Relaxed structures: MnFeP

In MnFeP, a fraction x of the P atoms was replaced by Sb. Every composition used one cell of 9 atoms with 3 of these sites, and the atoms and the lattice relaxed.

Mn3Fe3SbP2 (P-6), spin-polarized, relaxed in PBEsol (VASP):
{"group": "P-6", "cell": {"a": 6.204, "c": 3.309}, "sites": [["Fe", "3j", 0.4309, 0.0783, 0], ["Mn", "3k", 0.0826, 0.7078, 0.5], ["P", "1c", "1/3", "2/3", 0], ["P", "1f", "2/3", "1/3", 0.5], ["Sb", "1a", 0, 0, 0]]}

Mn3Fe3Sb2P (P-6), spin-polarized, relaxed in PBEsol (VASP) (doubtful: it relaxed to a cell whose proportions differ from the given one's by over 8%):
{"group": "P-6", "cell": {"a": 6.265, "c": 3.649}, "sites": [["Fe", "3j", 0.3813, 0.0845, 0], ["Mn", "3k", 0.0726, 0.7873, 0.5], ["P", "1a", 0, 0, 0], ["Sb", "1c", "1/3", "2/3", 0], ["Sb", "1f", "2/3", "1/3", 0.5]]}

MnFeSb (P-62m), spin-polarized, unstable to distortion according to a learned potential, relaxed in r2SCAN (VASP):
{"group": "P-62m", "cell": {"a": 7.052, "c": 3.399}, "sites": [["Fe", "3f", 0, 0.2746, 0], ["Mn", "3g", 0, 0.6157, 0.5], ["Sb", "1b", 0, 0, 0.5], ["Sb", "2c", "1/3", "2/3", 0]]}
